Relaxed structures: Pb8Sn8Se4SbTe11

A second Sb atom was put on Te sites at different distances from the first, in Sb-doped Pb2Sn2SeTe3. All runs used one cell of 32 atoms, in which the atoms and the lattice relaxed.

Pb8Sn8Se4SbTe11 (R3m), relaxed in r2SCAN:
{"group": "R3m", "cell": {"a": 8.951, "c": 44.126}, "sites": [["Pb", "3a", 0, 0, 0.1198], ["Pb", "3a", 0, 0, 0.8746], ["Pb", "9b", 0.0009, 0.5005, 0.8749], ["Pb", "9b", 0.1685, 0.337, 0.4526], ["Sb", "3a", 0, 0, 0.0023], ["Se", "3a", 0, 0, 0.7489], ["Se", "9b", 0.0005, 0.5003, 0.7476], ["Sn", "3a", 0, 0, 0.3779], ["Sn", "3a", 0, 0, 0.6272], ["Sn", "9b", 0.0065, 0.5032, 0.6285], ["Sn", "9b", 0.1722, 0.3443, 0.7095], ["Te", "3a", 0, 0, 0.2524], ["Te", "3a", 0, 0, 0.4978], ["Te", "9b", 0, 0.5, 0.4976], ["Te", "9b", 0.0001, 0.5, 0.2529], ["Te", "9b", 0.0001, 0.5, 0.0028]]}

Pb8Sn8Se4SbTe11 (R3m), relaxed in PBEsol:
{"group": "R3m", "cell": {"a": 8.829, "c": 43.592}, "sites": [["Pb", "3a", 0, 0, 0.1252], ["Pb", "3a", 0, 0, 0.8803], ["Pb", "9b", 0.0025, 0.5013, 0.8806], ["Pb", "9b", 0.1675, 0.335, 0.4582], ["Sb", "3a", 0, 0, 0.9976], ["Se", "3a", 0, 0, 0.2521], ["Se", "9b", 0.0005, 0.5002, 0.2526], ["Sn", "3a", 0, 0, 0.3725], ["Sn", "3a", 0, 0, 0.6219], ["Sn", "9b", 0.0083, 0.5042, 0.6233], ["Sn", "9b", 0.1701, 0.3402, 0.7046], ["Te", "3a", 0, 0, 0.5026], ["Te", "3a", 0, 0, 0.7475], ["Te", "9b", 0.0001, 0.5, 0.9973], ["Te", "9b", 0.0002, 0.5001, 0.5027], ["Te", "9b", 0.1667, 0.3334, 0.0807]]}

Pb8Sn8Se4SbTe11 (R3m), relaxed in r2SCAN+rVV10:
{"group": "R3m", "cell": {"a": 8.893, "c": 43.869}, "sites": [["Pb", "3a", 0, 0, 0.1255], ["Pb", "3a", 0, 0, 0.8805], ["Pb", "9b", 0.0034, 0.5017, 0.8809], ["Pb", "9b", 0.1672, 0.3344, 0.4585], ["Sb", "3a", 0, 0, 0.9976], ["Se", "3a", 0, 0, 0.2513], ["Se", "9b", 0.1669, 0.3337, 0.5856], ["Sn", "3a", 0, 0, 0.3728], ["Sn", "3a", 0, 0, 0.6222], ["Sn", "9b", 0.0103, 0.5052, 0.6238], ["Sn", "9b", 0.1698, 0.3397, 0.7049], ["Te", "3a", 0, 0, 0.5022], ["Te", "3a", 0, 0, 0.7474], ["Te", "9b", 0, 0.5, 0.5024], ["Te", "9b", 0.1667, 0.3334, 0.0804], ["Te", "9b", 0.1667, 0.3335, 0.3304]]}

Pb4Sn4Se2SbTe5 (Cm), close pair, relaxed in PBEsol:
{"group": "Cm", "cell": {"a": 15.219, "b": 8.79, "c": 15.404, "beta": 109.18}, "sites": [["Pb", "2a", 0.1257, 0.5, 0.3744], ["Pb", "2a", 0.1257, 0, 0.3744], ["Pb", "2a", 0.3793, 0, 0.6414], ["Pb", "2a", 0.3794, 0.5, 0.6414], ["Pb", "4b", 0.1319, 0.25, 0.6425], ["Pb", "4b", 0.3739, 0.25, 0.3735], ["Sb", "2a", 0.4978, 0.5, 0.9933], ["Sb", "2a", 0.4978, 0, 0.9933], ["Se", "2a", 0.2523, 0.5, 0.7572], ["Se", "2a", 0.2523, 0, 0.7572], ["Se", "4b", 0.0026, 0.25, 0.7583], ["Sn", "2a", 0.1193, 0, 0.8692], ["Sn", "2a", 0.1194, 0.5, 0.8692], ["Sn", "2a", 0.3744, 0.5, 0.1142], ["Sn", "2a", 0.3745, 0, 0.1142], ["Sn", "4b", 0.1165, 0.25, 0.11], ["Sn", "4b", 0.3787, 0.25, 0.8733], ["Te", "2a", 0.0026, 0, 0.5081], ["Te", "2a", 0.0026, 0.5, 0.5081], ["Te", "2a", 0.247, 0, 0.242], ["Te", "2a", 0.247, 0.5, 0.242], ["Te", "4b", 0.2474, 0.25, 0.9922], ["Te", "4b", 0.2528, 0.25, 0.5085], ["Te", "4b", 0.4976, 0.25, 0.2418]]}

Pb4Sn4Se2SbTe5 (started in Cm), close pair, relaxed in r2SCAN+rVV10:
{"group": "Pm", "cell": {"a": 7.666, "b": 4.421, "c": 14.88, "beta": 100.04}, "sites": [["Pb", "1a", 0.1245, 0, 0.3752], ["Pb", "1a", 0.8839, 0, 0.6421], ["Pb", "1b", 0.3783, 0.5, 0.6435], ["Pb", "1b", 0.6255, 0.5, 0.3746], ["Sb", "1a", 0.9972, 0, 0.9931], ["Se", "1a", 0.2526, 0, 0.7549], ["Se", "1b", 0.7547, 0.5, 0.7576], ["Sn", "1a", 0.3657, 0, 0.1147], ["Sn", "1a", 0.6304, 0, 0.8702], ["Sn", "1b", 0.1124, 0.5, 0.876], ["Sn", "1b", 0.8758, 0.5, 0.111], ["Te", "1a", 0.5034, 0, 0.5068], ["Te", "1a", 0.7479, 0, 0.2415], ["Te", "1b", 0.0036, 0.5, 0.5072], ["Te", "1b", 0.2467, 0.5, 0.2403], ["Te", "1b", 0.4974, 0.5, 0.9911]]}

Pb4Sn4Se2SbTe5 (R3m), middle pair, relaxed in PBEsol:
{"group": "R3m", "cell": {"a": 8.791, "c": 43.582}, "sites": [["Pb", "3a", 0, 0, 0.1197], ["Pb", "3a", 0, 0, 0.8747], ["Pb", "9b", 0.0086, 0.5043, 0.876], ["Pb", "9b", 0.1669, 0.3338, 0.453], ["Sb", "3a", 0, 0, 0.0017], ["Sb", "3a", 0, 0, 0.2538], ["Se", "3a", 0, 0, 0.7477], ["Se", "9b", 0.0011, 0.5006, 0.7474], ["Sn", "3a", 0, 0, 0.3781], ["Sn", "3a", 0, 0, 0.6277], ["Sn", "9b", 0.167, 0.3339, 0.9606], ["Sn", "9b", 0.1714, 0.3427, 0.7096], ["Te", "3a", 0, 0, 0.498], ["Te", "9b", 0.0002, 0.5001, 0.4973], ["Te", "9b", 0.0004, 0.5002, 0.0028], ["Te", "9b", 0.1668, 0.3336, 0.5861]]}

Pb4Sn4Se2SbTe5 (R3m), middle pair, relaxed in r2SCAN+rVV10:
{"group": "R3m", "cell": {"a": 8.855, "c": 43.922}, "sites": [["Pb", "3a", 0, 0, 0.1192], ["Pb", "3a", 0, 0, 0.8741], ["Pb", "9b", 0.0062, 0.5031, 0.8752], ["Pb", "9b", 0.1679, 0.3357, 0.4523], ["Sb", "3a", 0, 0, 0.0017], ["Sb", "3a", 0, 0, 0.254], ["Se", "3a", 0, 0, 0.7493], ["Se", "9b", 0.0023, 0.5011, 0.7483], ["Sn", "3a", 0, 0, 0.3775], ["Sn", "3a", 0, 0, 0.6273], ["Sn", "9b", 0.1684, 0.3368, 0.9599], ["Sn", "9b", 0.1732, 0.3463, 0.7086], ["Te", "3a", 0, 0, 0.4989], ["Te", "9b", 0.0003, 0.5001, 0.2536], ["Te", "9b", 0.0005, 0.5002, 0.4981], ["Te", "9b", 0.0008, 0.5004, 0.0035]]}

Pb4Sn4Se2SbTe5 (Cm), far pair, relaxed in PBEsol:
{"group": "Cm", "cell": {"a": 15.265, "b": 8.781, "c": 15.383, "beta": 109.3}, "sites": [["Pb", "2a", 0.1172, 0, 0.3624], ["Pb", "2a", 0.1204, 0.5, 0.3581], ["Pb", "2a", 0.3745, 0, 0.6254], ["Pb", "2a", 0.3772, 0.5, 0.6198], ["Pb", "4b", 0.1222, 0.2433, 0.6211], ["Pb", "4b", 0.3716, 0.257, 0.3613], ["Sb", "2a", 0.0021, 0, 0.0072], ["Sb", "2a", 0.4976, 0.5, 0.4925], ["Se", "2a", 0.2462, 0.5, 0.243], ["Se", "2a", 0.2477, 0, 0.2422], ["Se", "4b", 0.4978, 0.2491, 0.2425], ["Sn", "2a", 0.1255, 0, 0.886], ["Sn", "2a", 0.1277, 0.5, 0.8808], ["Sn", "2a", 0.377, 0, 0.1345], ["Sn", "2a", 0.3812, 0.5, 0.1305], ["Sn", "4b", 0.1258, 0.2426, 0.1312], ["Sn", "4b", 0.3794, 0.2562, 0.8845], ["Te", "2a", 0.0028, 0.5, 0.0081], ["Te", "2a", 0.253, 0.5, 0.7586], ["Te", "2a", 0.2534, 0, 0.7589], ["Te", "2a", 0.4971, 0, 0.4926], ["Te", "4b", 0.0026, 0.2497, 0.7587], ["Te", "4b", 0.2474, 0.2498, 0.4922], ["Te", "4b", 0.2528, 0.2503, 0.0083]]}

Pb4Sn4Se2SbTe5 (Cm), far pair, relaxed in r2SCAN+rVV10:
{"group": "Cm", "cell": {"a": 15.37, "b": 8.842, "c": 15.485, "beta": 109.36}, "sites": [["Pb", "2a", 0.1225, 0, 0.3811], ["Pb", "2a", 0.1257, 0.5, 0.3754], ["Pb", "2a", 0.3797, 0, 0.6426], ["Pb", "2a", 0.3831, 0.5, 0.6377], ["Pb", "4b", 0.1285, 0.2419, 0.6392], ["Pb", "4b", 0.3783, 0.2564, 0.3799], ["Sb", "2a", 0.0024, 0, 0.5071], ["Sb", "2a", 0.4978, 0.5, 0.993], ["Se", "2a", 0.2533, 0.5, 0.7582], ["Se", "2a", 0.2541, 0, 0.7552], ["Se", "4b", 0.0019, 0.2503, 0.7566], ["Sn", "2a", 0.118, 0, 0.8714], ["Sn", "2a", 0.1227, 0.5, 0.8661], ["Sn", "2a", 0.3722, 0, 0.1196], ["Sn", "2a", 0.3743, 0.5, 0.1148], ["Sn", "4b", 0.1206, 0.2443, 0.116], ["Sn", "4b", 0.3743, 0.2588, 0.8699], ["Te", "2a", 0.0031, 0.5, 0.5067], ["Te", "2a", 0.2465, 0.5, 0.2408], ["Te", "2a", 0.2467, 0, 0.2396], ["Te", "2a", 0.4973, 0, 0.991], ["Te", "4b", 0.2469, 0.2498, 0.9909], ["Te", "4b", 0.2525, 0.25, 0.507], ["Te", "4b", 0.4972, 0.2501, 0.2404]]}

Pb2Sn2SeTe3 (R3m), relaxed in r2SCAN:
{"group": "R3m", "cell": {"a": 8.984, "c": 44.586}, "sites": [["Pb", "3a", 0, 0, 0.1229], ["Pb", "3a", 0, 0, 0.8779], ["Pb", "9b", 0.1667, 0.3334, 0.4563], ["Pb", "9b", 0.1667, 0.3334, 0.2113], ["Se", "3a", 0, 0, 0.255], ["Se", "9b", 0.0001, 0.5, 0.255], ["Sn", "3a", 0, 0, 0.3706], ["Sn", "3a", 0, 0, 0.6203], ["Sn", "9b", 0.1667, 0.3334, 0.7041], ["Sn", "9b", 0.1667, 0.3334, 0.9537], ["Te", "3a", 0, 0, 0.5044], ["Te", "3a", 0, 0, 0.7493], ["Te", "3a", 0, 0, 0.9994], ["Te", "9b", 0, 0.5, 0.5044], ["Te", "9b", 0.1667, 0.3334, 0.3327], ["Te", "9b", 0.1667, 0.3334, 0.0826]]}

Pb2Sn2SeTe3 (R3m), relaxed in PBEsol:
{"group": "R3m", "cell": {"a": 8.876, "c": 43.548}, "sites": [["Pb", "3a", 0, 0, 0.1246], ["Pb", "3a", 0, 0, 0.8797], ["Pb", "9b", 0.0001, 0.5, 0.1246], ["Pb", "9b", 0.0001, 0.5001, 0.8797], ["Se", "3a", 0, 0, 0.2533], ["Se", "9b", 0.1667, 0.3335, 0.5867], ["Sn", "3a", 0, 0, 0.3719], ["Sn", "3a", 0, 0, 0.6214], ["Sn", "9b", 0.0001, 0.5001, 0.3719], ["Sn", "9b", 0.0002, 0.5001, 0.6213], ["Te", "3a", 0, 0, 0.5033], ["Te", "3a", 0, 0, 0.748], ["Te", "3a", 0, 0, 0.9979], ["Te", "9b", 0.1667, 0.3334, 0.0813], ["Te", "9b", 0.1667, 0.3334, 0.3312], ["Te", "9b", 0.1667, 0.3334, 0.8366]]}

Pb2Sn2SeTe3 (R3m), relaxed in r2SCAN+rVV10:
{"group": "R3m", "cell": {"a": 4.47, "c": 43.924}, "sites": [["Pb", "3a", 0, 0, 0.1241], ["Pb", "3a", 0, 0, 0.8792], ["Se", "3a", 0, 0, 0.2538], ["Sn", "3a", 0, 0, 0.3716], ["Sn", "3a", 0, 0, 0.6211], ["Te", "3a", 0, 0, 0.5036], ["Te", "3a", 0, 0, 0.7484], ["Te", "3a", 0, 0, 0.9983]]}
